Relaxed structures: CsKC2

Films of CsKC2 were cut with (010) or (110) faces. Each has the bulk's composition, and bare surfaces. The in-plane lattice was held at the bulk's, and all atoms relaxed.

CsKC2 (Pnma), relaxed in HSE06:
{"group": "Pnma", "cell": {"a": 8.288, "b": 5.921, "c": 9.002}, "sites": [["C", "8d", 0.2221, 0.6439, 0.6029], ["Cs", "4c", 0.0222, 0.25, 0.8225], ["K", "4c", 0.1372, 0.25, 0.4093]]}

CsKC2 (Pnma), relaxed in PBEsol:
{"group": "Pnma", "cell": {"a": 8.112, "b": 5.852, "c": 8.869}, "sites": [["C", "8d", 0.223, 0.6418, 0.6032], ["Cs", "4c", 0.0222, 0.25, 0.822], ["K", "4c", 0.138, 0.25, 0.409]]}

CsKC2 (Pnma), relaxed in r2SCAN:
{"group": "Pnma", "cell": {"a": 8.25, "b": 5.967, "c": 8.857}, "sites": [["C", "8d", 0.2202, 0.6445, 0.5972], ["Cs", "4c", 0.0154, 0.25, 0.8169], ["K", "4c", 0.1392, 0.25, 0.4052]]}

The (010) surface of CsKC2 (Pnma), 11.7 Å film, relaxed in HSE06:
32
Lattice="8.9994 0 0 0 8.2899 0 0 0 23.0447" pbc="T T F"
C 4.68 1.6 7.033
C 8.819 5.745 7.033
K 7.861 3.097 7.079
Cs 2.751 4.075 7.122
K 5.638 7.242 7.079
Cs 1.749 8.22 7.122
C 5.494 1.9 7.942
C 8.006 6.045 7.942
C 0.859 2.3 9.237
C 3.641 6.445 9.237
Cs 7.401 0.217 10.139
K 3.683 1.156 10.067
Cs 6.098 4.362 10.139
K 0.817 5.301 10.067
C 0.902 2.339 10.493
C 3.597 6.484 10.493
C 5.402 1.806 12.552
C 8.097 5.951 12.552
Cs 2.901 3.928 12.906
Cs 1.599 8.073 12.906
K 8.182 2.989 12.978
K 5.317 7.134 12.978
C 5.359 1.845 13.808
C 8.14 5.99 13.808
C 0.994 2.245 15.103
C 3.506 6.389 15.103
Cs 7.251 0.07 15.923
Cs 6.248 4.215 15.923
K 3.362 1.048 15.965
C 0.181 2.545 16.012
K 1.138 5.193 15.965
C 4.319 6.69 16.012

The (010) surface of CsKC2 (Pnma), 11.7 Å film, relaxed in r2SCAN:
32
Lattice="8.8579 0 0 0 8.2498 0 0 0 23.0447" pbc="T T F"
C 4.675 1.646 6.901
C 8.611 5.771 6.901
K 7.687 3.094 6.999
K 5.6 7.219 6.999
Cs 2.69 4.106 7.083
Cs 1.739 8.231 7.083
C 5.351 1.881 7.937
C 7.935 6.006 7.937
C 0.801 2.329 9.209
C 3.628 6.454 9.209
Cs 7.23 0.171 10.141
K 3.59 1.18 10.066
Cs 6.057 4.296 10.141
K 0.839 5.305 10.066
C 0.83 2.35 10.469
C 3.599 6.475 10.469
C 5.259 1.775 12.575
C 8.028 5.9 12.575
Cs 2.801 3.954 12.904
Cs 1.628 8.079 12.904
K 8.019 2.945 12.979
K 5.268 7.07 12.979
C 5.23 1.796 13.835
C 8.057 5.92 13.835
C 0.922 2.244 15.107
C 3.507 6.368 15.107
Cs 7.119 0.019 15.962
K 3.258 1.031 16.046
Cs 6.168 4.144 15.962
K 1.171 5.156 16.046
C 0.246 2.479 16.143
C 4.183 6.604 16.143
